Relaxed structures: Nb4WCN4

In Nb4WCN4, every W atom was replaced by Ti, V or Ta. Each began in the structure of Nb4WCN4, and the atoms and the lattice relaxed within its symmetry.

Nb4WCN4 (P-6m2), relaxed in PBEsol (our DFT code):
{"group": "P-6m2", "cell": {"a": 2.937, "c": 14.236}, "sites": [["C", "1b", 0, 0, 0.5], ["N", "2g", 0, 0, 0.095], ["N", "2g", 0, 0, 0.2955], ["Nb", "2h", "1/3", "2/3", 0.1989], ["Nb", "2h", "1/3", "2/3", 0.4005], ["W", "1c", "1/3", "2/3", 0]]}

Nb4WCN4 (P-6m2), relaxed in rev-vdW-DF2 (VASP):
{"group": "P-6m2", "cell": {"a": 2.963, "c": 14.402}, "sites": [["C", "1b", 0, 0, 0.5], ["N", "2g", 0, 0, 0.094], ["N", "2g", 0, 0, 0.2952], ["Nb", "2h", "1/3", "2/3", 0.1986], ["Nb", "2h", "1/3", "2/3", 0.4006], ["W", "1c", "1/3", "2/3", 0]]}

Nb4WCN4 (P-6m2), relaxed in rSCAN (VASP):
{"group": "P-6m2", "cell": {"a": 2.964, "c": 14.401}, "sites": [["C", "1b", 0, 0, 0.5], ["N", "2g", 0, 0, 0.093], ["N", "2g", 0, 0, 0.2946], ["Nb", "2h", "1/3", "2/3", 0.1984], ["Nb", "2h", "1/3", "2/3", 0.4007], ["W", "1c", "1/3", "2/3", 0]]}

Nb4WCN4 (P-6m2), relaxed in r2SCAN-L (VASP):
{"group": "P-6m2", "cell": {"a": 2.961, "c": 14.376}, "sites": [["C", "1b", 0, 0, 0.5], ["N", "2g", 0, 0, 0.095], ["N", "2g", 0, 0, 0.2951], ["Nb", "2h", "1/3", "2/3", 0.1992], ["Nb", "2h", "1/3", "2/3", 0.4009], ["W", "1c", "1/3", "2/3", 0]]}

Nb4WCN4 (P-6m2), relaxed in HSE06 (our DFT code):
{"group": "P-6m2", "cell": {"a": 2.937, "c": 14.253}, "sites": [["C", "1b", 0, 0, 0.5], ["N", "2g", 0, 0, 0.0947], ["N", "2g", 0, 0, 0.2946], ["Nb", "2h", "1/3", "2/3", 0.1991], ["Nb", "2h", "1/3", "2/3", 0.4009], ["W", "1c", "1/3", "2/3", 0]]}

Nb4WCN4 (P-6m2), relaxed in HSE12s+SOC (our DFT code):
{"group": "P-6m2", "cell": {"a": 2.93, "c": 14.216}, "sites": [["C", "1b", 0, 0, 0.5], ["N", "2g", 0, 0, 0.0946], ["N", "2g", 0, 0, 0.2945], ["Nb", "2h", "1/3", "2/3", 0.1991], ["Nb", "2h", "1/3", "2/3", 0.4009], ["W", "1c", "1/3", "2/3", 0]]}

Nb4TiCN4 (P-6m2), relaxed in PBEsol (our DFT code):
{"group": "P-6m2", "cell": {"a": 2.944, "c": 14.063}, "sites": [["C", "1b", 0, 0, 0.5], ["N", "2g", 0, 0, 0.0962], ["N", "2g", 0, 0, 0.295], ["Nb", "2h", "1/3", "2/3", 0.1954], ["Nb", "2h", "1/3", "2/3", 0.3993], ["Ti", "1c", "1/3", "2/3", 0]]}

Nb4TiCN4 (P-6m2), relaxed in rSCAN (VASP):
{"group": "P-6m2", "cell": {"a": 2.977, "c": 14.212}, "sites": [["C", "1b", 0, 0, 0.5], ["N", "2g", 0, 0, 0.0948], ["N", "2g", 0, 0, 0.2946], ["Nb", "2h", "1/3", "2/3", 0.1951], ["Nb", "2h", "1/3", "2/3", 0.3996], ["Ti", "1c", "1/3", "2/3", 0]]}

Nb4TiCN4 (P-6m2), relaxed in r2SCAN-L (VASP):
{"group": "P-6m2", "cell": {"a": 2.97, "c": 14.179}, "sites": [["C", "1b", 0, 0, 0.5], ["N", "2g", 0, 0, 0.0958], ["N", "2g", 0, 0, 0.2949], ["Nb", "2h", "1/3", "2/3", 0.1954], ["Nb", "2h", "1/3", "2/3", 0.3996], ["Ti", "1c", "1/3", "2/3", 0]]}

Nb4TiCN4 (P-6m2), relaxed in HSE06 (our DFT code):
{"group": "P-6m2", "cell": {"a": 2.948, "c": 14.05}, "sites": [["C", "1b", 0, 0, 0.5], ["N", "2g", 0, 0, 0.0958], ["N", "2g", 0, 0, 0.295], ["Nb", "2h", "1/3", "2/3", 0.1954], ["Nb", "2h", "1/3", "2/3", 0.3996], ["Ti", "1c", "1/3", "2/3", 0]]}

Nb4TiCN4 (P-6m2), relaxed in HSE12s+SOC (our DFT code):
{"group": "P-6m2", "cell": {"a": 2.942, "c": 14.012}, "sites": [["C", "1b", 0, 0, 0.5], ["N", "2g", 0, 0, 0.0957], ["N", "2g", 0, 0, 0.2949], ["Nb", "2h", "1/3", "2/3", 0.1954], ["Nb", "2h", "1/3", "2/3", 0.3996], ["Ti", "1c", "1/3", "2/3", 0]]}

Nb4VCN4 (P-6m2), relaxed in PBEsol (our DFT code):
{"group": "P-6m2", "cell": {"a": 2.918, "c": 14.028}, "sites": [["C", "1b", 0, 0, 0.5], ["N", "2g", 0, 0, 0.0913], ["N", "2g", 0, 0, 0.2935], ["Nb", "2h", "1/3", "2/3", 0.1936], ["Nb", "2h", "1/3", "2/3", 0.3986], ["V", "1c", "1/3", "2/3", 0]]}

Nb4VCN4 (P-6m2), relaxed in rSCAN (VASP):
{"group": "P-6m2", "cell": {"a": 2.951, "c": 14.18}, "sites": [["C", "1b", 0, 0, 0.5], ["N", "2g", 0, 0, 0.0904], ["N", "2g", 0, 0, 0.2932], ["Nb", "2h", "1/3", "2/3", 0.1934], ["Nb", "2h", "1/3", "2/3", 0.399], ["V", "1c", "1/3", "2/3", 0]]}

Nb4VCN4 (P-6m2), relaxed in r2SCAN-L (VASP):
{"group": "P-6m2", "cell": {"a": 2.944, "c": 14.146}, "sites": [["C", "1b", 0, 0, 0.5], ["N", "2g", 0, 0, 0.0915], ["N", "2g", 0, 0, 0.2935], ["Nb", "2h", "1/3", "2/3", 0.1938], ["Nb", "2h", "1/3", "2/3", 0.399], ["V", "1c", "1/3", "2/3", 0]]}

Nb4VCN4 (P-6m2), relaxed in HSE06 (our DFT code):
{"group": "P-6m2", "cell": {"a": 2.919, "c": 14.019}, "sites": [["C", "1b", 0, 0, 0.5], ["N", "2g", 0, 0, 0.0912], ["N", "2g", 0, 0, 0.2938], ["Nb", "2h", "1/3", "2/3", 0.1937], ["Nb", "2h", "1/3", "2/3", 0.399], ["V", "1c", "1/3", "2/3", 0]]}

Nb4VCN4 (P-6m2), relaxed in HSE12s+SOC (our DFT code):
{"group": "P-6m2", "cell": {"a": 2.914, "c": 13.969}, "sites": [["C", "1b", 0, 0, 0.5], ["N", "2g", 0, 0, 0.091], ["N", "2g", 0, 0, 0.2935], ["Nb", "2h", "1/3", "2/3", 0.1935], ["Nb", "2h", "1/3", "2/3", 0.3989], ["V", "1c", "1/3", "2/3", 0]]}

Nb4TaCN4 (P-6m2), relaxed in r2SCAN (our DFT code):
{"group": "P-6m2", "cell": {"a": 2.969, "c": 14.356}, "sites": [["C", "1b", 0, 0, 0.5], ["N", "2g", 0, 0, 0.0986], ["N", "2g", 0, 0, 0.2973], ["Nb", "2h", "1/3", "2/3", 0.2001], ["Nb", "2h", "1/3", "2/3", 0.4011], ["Ta", "1c", "1/3", "2/3", 0]]}

Nb4TaCN4 (P-6m2), relaxed in PBEsol (our DFT code):
{"group": "P-6m2", "cell": {"a": 2.95, "c": 14.271}, "sites": [["C", "1b", 0, 0, 0.5], ["N", "2g", 0, 0, 0.0989], ["N", "2g", 0, 0, 0.2974], ["Nb", "2h", "1/3", "2/3", 0.2002], ["Nb", "2h", "1/3", "2/3", 0.4008], ["Ta", "1c", "1/3", "2/3", 0]]}

Nb4TaCN4 (P-6m2), relaxed in rev-vdW-DF2 (VASP):
{"group": "P-6m2", "cell": {"a": 2.978, "c": 14.43}, "sites": [["C", "1b", 0, 0, 0.5], ["N", "2g", 0, 0, 0.0979], ["N", "2g", 0, 0, 0.2973], ["Nb", "2h", "1/3", "2/3", 0.1999], ["Nb", "2h", "1/3", "2/3", 0.4009], ["Ta", "1c", "1/3", "2/3", 0]]}

Nb4TaCN4 (P-6m2), relaxed in rSCAN (VASP):
{"group": "P-6m2", "cell": {"a": 2.981, "c": 14.425}, "sites": [["C", "1b", 0, 0, 0.5], ["N", "2g", 0, 0, 0.0975], ["N", "2g", 0, 0, 0.2971], ["Nb", "2h", "1/3", "2/3", 0.1998], ["Nb", "2h", "1/3", "2/3", 0.4011], ["Ta", "1c", "1/3", "2/3", 0]]}

Nb4TaCN4 (P-6m2), relaxed in r2SCAN-L (VASP):
{"group": "P-6m2", "cell": {"a": 2.975, "c": 14.395}, "sites": [["C", "1b", 0, 0, 0.5], ["N", "2g", 0, 0, 0.099], ["N", "2g", 0, 0, 0.2975], ["Nb", "2h", "1/3", "2/3", 0.2003], ["Nb", "2h", "1/3", "2/3", 0.4011], ["Ta", "1c", "1/3", "2/3", 0]]}

Nb4TaCN4 (P-6m2), relaxed in HSE06 (our DFT code):
{"group": "P-6m2", "cell": {"a": 2.953, "c": 14.278}, "sites": [["C", "1b", 0, 0, 0.5], ["N", "2g", 0, 0, 0.0994], ["N", "2g", 0, 0, 0.2978], ["Nb", "2h", "1/3", "2/3", 0.2004], ["Nb", "2h", "1/3", "2/3", 0.4012], ["Ta", "1c", "1/3", "2/3", 0]]}

Nb4TaCN4 (P-6m2), relaxed in HSE12s+SOC (our DFT code):
{"group": "P-6m2", "cell": {"a": 2.948, "c": 14.239}, "sites": [["C", "1b", 0, 0, 0.5], ["N", "2g", 0, 0, 0.0994], ["N", "2g", 0, 0, 0.2977], ["Nb", "2h", "1/3", "2/3", 0.2004], ["Nb", "2h", "1/3", "2/3", 0.4011], ["Ta", "1c", "1/3", "2/3", 0]]}
